Relaxed structures: RbAgHfTe3

Films of RbAgHfTe3 were cut with (001) or (010) faces. Each has the bulk's composition, and bare surfaces. The in-plane lattice was held at the bulk's, and all atoms relaxed.

The (001) surface of RbAgHfTe3 (P21/m), 10.0 Å film, relaxed in PBEsol (GPAW):
12
Lattice="9.02 0 0 0 4.1646 0 0 0 20.4471" pbc="T T F"
Te 3.625 3.123 6.221
Te 7.352 3.123 6.58
Hf 5.369 1.041 7.072
Rb 1.078 1.041 7.796
Ag 6.658 3.123 9.229
Te 4.82 1.041 9.75
Te 0.085 3.123 10.697
Ag 7.268 1.041 11.218
Rb 3.827 3.123 12.651
Hf 8.556 3.123 13.375
Te 6.573 1.041 13.867
Te 1.28 1.041 14.226

The (010) surface of RbAgHfTe3 (P21/m), 12.5 Å film, relaxed in PBEsol (GPAW):
36
Lattice="10.7844 0.0009 0 -3.4447 8.3364 0 0 0 23.4117" pbc="T T F"
Te 6.389 1.374 5.773
Te -0.283 3.717 6.225
Rb 5.516 6.803 6.17
Te -1.505 7.57 6.473
Ag 1.137 7.879 6.761
Hf 8.323 2.558 7.276
Rb 2.322 2.262 8.179
Hf -0.567 5.785 8.316
Te 2.267 6.008 8.439
Ag 6.508 0.449 8.611
Te 7.458 4.644 8.755
Te 9.245 0.68 9.041
Te 5.227 2.07 10.495
Te -1.524 7.541 10.463
Te -0.155 3.774 10.591
Ag 1.233 7.58 10.593
Rb 4.976 6.092 10.848
Hf 7.968 2.538 10.954
Hf -0.629 5.799 12.457
Rb 2.364 2.246 12.564
Ag 6.107 0.757 12.819
Te 7.495 4.564 12.821
Te 8.863 0.796 12.949
Te 2.112 6.267 12.916
Te -1.905 7.658 14.37
Te -0.118 3.694 14.657
Ag 0.831 7.889 14.801
Te 5.072 2.329 14.973
Hf 7.907 2.552 15.096
Rb 5.017 6.076 15.232
Hf -0.983 5.779 16.136
Ag 6.203 0.458 16.651
Te 8.845 0.768 16.938
Rb 1.824 1.535 17.241
Te 7.623 4.621 17.187
Te 0.951 6.963 17.639
